Relaxed structures: SiS2

A uniaxial stress strained SiS2 along [100]. Positive strain is tensile. The atoms and the rest of the lattice relaxed, so that the only stress is the imposed one.

SiS2 (Ibam), -3% uniaxial strain along [100], relaxed in HSE06+D3 (VASP):
{"group": "Ibam", "cell": {"a": 5.398, "b": 10.348, "c": 5.533}, "sites": [["S", "8j", 0.2096, 0.1112, 0.5], ["Si", "4a", 0, 0, 0.25]]}

SiS2 (Ibam), -3% uniaxial strain along [100], relaxed in rVV10 (our DFT code):
{"group": "Ibam", "cell": {"a": 5.322, "b": 9.772, "c": 5.588}, "sites": [["S", "8j", 0.2185, 0.1185, 0.5], ["Si", "4a", 0, 0, 0.25]]}

SiS2 (Ibam), -3% uniaxial strain along [100], relaxed in r2SCAN+D3(BJ) (our DFT code):
{"group": "Ibam", "cell": {"a": 5.33, "b": 9.848, "c": 5.512}, "sites": [["S", "8j", 0.2157, 0.1166, 0.5], ["Si", "4a", 0, 0, 0.25]]}

SiS2 (Ibam), -3% uniaxial strain along [100], relaxed in PBEsol+D3(BJ) (VASP) (doubtful: it relaxed to a cell whose proportions differ from the given one's by over 8%):
{"group": "Ibam", "cell": {"a": 5.26, "b": 9.153, "c": 5.474}, "sites": [["S", "8j", 0.2244, 0.1236, 0.5], ["Si", "4a", 0, 0, 0.25]]}

SiS2 (Ibam), -3% uniaxial strain along [100], relaxed in optPBE-vdW (VASP):
{"group": "Ibam", "cell": {"a": 5.369, "b": 10.11, "c": 5.6}, "sites": [["S", "8j", 0.2146, 0.1151, 0.5], ["Si", "4a", 0, 0, 0.25]]}

SiS2 (Ibam), -3% uniaxial strain along [100], relaxed in LDA (CP2K) (doubtful: it relaxed to a cell whose proportions differ from the given one's by over 8%):
{"group": "Ibam", "cell": {"a": 5.238, "b": 9.382, "c": 5.479}, "sites": [["S", "8j", 0.2216, 0.1207, 0.5], ["Si", "4a", 0, 0, 0.25]]}

SiS2 (Ibam), -1.5% uniaxial strain along [100], relaxed in rVV10 (our DFT code):
{"group": "Ibam", "cell": {"a": 5.405, "b": 9.645, "c": 5.591}, "sites": [["S", "8j", 0.2169, 0.1191, 0.5], ["Si", "4a", 0, 0, 0.25]]}

SiS2 (Ibam), -1.5% uniaxial strain along [100], relaxed in r2SCAN+D3(BJ) (our DFT code):
{"group": "Ibam", "cell": {"a": 5.412, "b": 9.725, "c": 5.514}, "sites": [["S", "8j", 0.2138, 0.1172, 0.5], ["Si", "4a", 0, 0, 0.25]]}

SiS2 (Ibam), -1.5% uniaxial strain along [100], relaxed in PBEsol+D3(BJ) (VASP) (doubtful: it relaxed to a cell whose proportions differ from the given one's by over 8%):
{"group": "Ibam", "cell": {"a": 5.341, "b": 9.004, "c": 5.479}, "sites": [["S", "8j", 0.2229, 0.1244, 0.5], ["Si", "4a", 0, 0, 0.25]]}

SiS2 (Ibam), -1.5% uniaxial strain along [100], relaxed in optPBE-vdW (VASP):
{"group": "Ibam", "cell": {"a": 5.452, "b": 9.992, "c": 5.602}, "sites": [["S", "8j", 0.2129, 0.1156, 0.5], ["Si", "4a", 0, 0, 0.25]]}

SiS2 (Ibam), -1.5% uniaxial strain along [100], relaxed in LDA (CP2K) (doubtful: it relaxed to a cell whose proportions differ from the given one's by over 8%):
{"group": "Ibam", "cell": {"a": 5.319, "b": 9.25, "c": 5.482}, "sites": [["S", "8j", 0.2199, 0.1213, 0.5], ["Si", "4a", 0, 0, 0.25]]}

SiS2 (Ibam), +1.5% uniaxial strain along [100], relaxed in HSE06+D3 (VASP):
{"group": "Ibam", "cell": {"a": 5.648, "b": 10.082, "c": 5.535}, "sites": [["S", "8j", 0.2033, 0.1124, 0.5], ["Si", "4a", 0, 0, 0.25]]}

SiS2 (Ibam), +1.5% uniaxial strain along [100], relaxed in rVV10 (our DFT code) (doubtful: it relaxed to a cell whose proportions differ from the given one's by over 8%):
{"group": "Ibam", "cell": {"a": 5.569, "b": 9.409, "c": 5.596}, "sites": [["S", "8j", 0.2132, 0.1203, 0.5], ["Si", "4a", 0, 0, 0.25]]}

SiS2 (Ibam), +1.5% uniaxial strain along [100], relaxed in r2SCAN+D3(BJ) (our DFT code):
{"group": "Ibam", "cell": {"a": 5.577, "b": 9.49, "c": 5.52}, "sites": [["S", "8j", 0.2097, 0.1187, 0.5], ["Si", "4a", 0, 0, 0.25]]}

SiS2 (Ibam), +1.5% uniaxial strain along [100], relaxed in PBEsol+D3(BJ) (VASP) (doubtful: it relaxed to a cell whose proportions differ from the given one's by over 8%):
{"group": "Ibam", "cell": {"a": 5.504, "b": 8.75, "c": 5.491}, "sites": [["S", "8j", 0.2188, 0.126, 0.5], ["Si", "4a", 0, 0, 0.25]]}

SiS2 (Ibam), +1.5% uniaxial strain along [100], relaxed in optPBE-vdW (VASP):
{"group": "Ibam", "cell": {"a": 5.618, "b": 9.768, "c": 5.605}, "sites": [["S", "8j", 0.2091, 0.1167, 0.5], ["Si", "4a", 0, 0, 0.25]]}

SiS2 (Ibam), +1.5% uniaxial strain along [100], relaxed in LDA (CP2K) (doubtful: it relaxed to a cell whose proportions differ from the given one's by over 8%):
{"group": "Ibam", "cell": {"a": 5.481, "b": 9.003, "c": 5.489}, "sites": [["S", "8j", 0.2158, 0.1229, 0.5], ["Si", "4a", 0, 0, 0.25]]}

SiS2 (Ibam), +3% uniaxial strain along [100], relaxed in HSE06+D3 (VASP):
{"group": "Ibam", "cell": {"a": 5.732, "b": 9.992, "c": 5.536}, "sites": [["S", "8j", 0.2011, 0.113, 0.5], ["Si", "4a", 0, 0, 0.25]]}

SiS2 (Ibam), +3% uniaxial strain along [100], relaxed in rVV10 (our DFT code) (doubtful: it relaxed to a cell whose proportions differ from the given one's by over 8%):
{"group": "Ibam", "cell": {"a": 5.652, "b": 9.299, "c": 5.6}, "sites": [["S", "8j", 0.2111, 0.121, 0.5], ["Si", "4a", 0, 0, 0.25]]}

SiS2 (Ibam), +3% uniaxial strain along [100], relaxed in r2SCAN+D3(BJ) (our DFT code):
{"group": "Ibam", "cell": {"a": 5.659, "b": 9.383, "c": 5.523}, "sites": [["S", "8j", 0.2075, 0.1194, 0.5], ["Si", "4a", 0, 0, 0.25]]}

SiS2 (Ibam), +3% uniaxial strain along [100], relaxed in PBEsol+D3(BJ) (VASP) (doubtful: it relaxed to a cell whose proportions differ from the given one's by over 8%):
{"group": "Ibam", "cell": {"a": 5.585, "b": 8.636, "c": 5.496}, "sites": [["S", "8j", 0.2165, 0.1269, 0.5], ["Si", "4a", 0, 0, 0.25]]}

SiS2 (Ibam), +3% uniaxial strain along [100], relaxed in optPBE-vdW (VASP):
{"group": "Ibam", "cell": {"a": 5.701, "b": 9.662, "c": 5.607}, "sites": [["S", "8j", 0.2071, 0.1174, 0.5], ["Si", "4a", 0, 0, 0.25]]}

SiS2 (Ibam), +3% uniaxial strain along [100], relaxed in LDA (CP2K) (doubtful: it relaxed to a cell whose proportions differ from the given one's by over 8%):
{"group": "Ibam", "cell": {"a": 5.562, "b": 8.89, "c": 5.494}, "sites": [["S", "8j", 0.2136, 0.1238, 0.5], ["Si", "4a", 0, 0, 0.25]]}

SiS2 (Ibam), +3% uniaxial strain along [100], other dimensions held, relaxed in HSE06+D3 (VASP):
{"group": "Ibam", "cell": {"a": 5.732, "b": 10.176, "c": 5.534}, "sites": [["S", "8j", 0.2005, 0.1114, 0.5], ["Si", "4a", 0, 0, 0.25]]}

SiS2 (Ibam), +3% uniaxial strain along [100], other dimensions held, relaxed in rVV10 (our DFT code):
{"group": "Ibam", "cell": {"a": 5.652, "b": 9.524, "c": 5.593}, "sites": [["S", "8j", 0.2096, 0.1194, 0.5], ["Si", "4a", 0, 0, 0.25]]}

SiS2 (Ibam), +3% uniaxial strain along [100], other dimensions held, relaxed in r2SCAN+D3(BJ) (our DFT code):
{"group": "Ibam", "cell": {"a": 5.659, "b": 9.613, "c": 5.517}, "sites": [["S", "8j", 0.2062, 0.1176, 0.5], ["Si", "4a", 0, 0, 0.25]]}

SiS2 (Ibam), +3% uniaxial strain along [100], other dimensions held, relaxed in PBEsol+D3(BJ) (VASP) (doubtful: it relaxed to a cell whose proportions differ from the given one's by over 8%):
{"group": "Ibam", "cell": {"a": 5.585, "b": 8.881, "c": 5.484}, "sites": [["S", "8j", 0.2145, 0.1252, 0.5], ["Si", "4a", 0, 0, 0.25]]}

SiS2 (Ibam), +3% uniaxial strain along [100], other dimensions held, relaxed in optPBE-vdW (VASP):
{"group": "Ibam", "cell": {"a": 5.701, "b": 9.877, "c": 5.603}, "sites": [["S", "8j", 0.2059, 0.1157, 0.5], ["Si", "4a", 0, 0, 0.25]]}

SiS2 (Ibam), +3% uniaxial strain along [100], other dimensions held, relaxed in LDA (CP2K) (doubtful: it relaxed to a cell whose proportions differ from the given one's by over 8%):
{"group": "Ibam", "cell": {"a": 5.562, "b": 9.125, "c": 5.485}, "sites": [["S", "8j", 0.2117, 0.1221, 0.5], ["Si", "4a", 0, 0, 0.25]]}
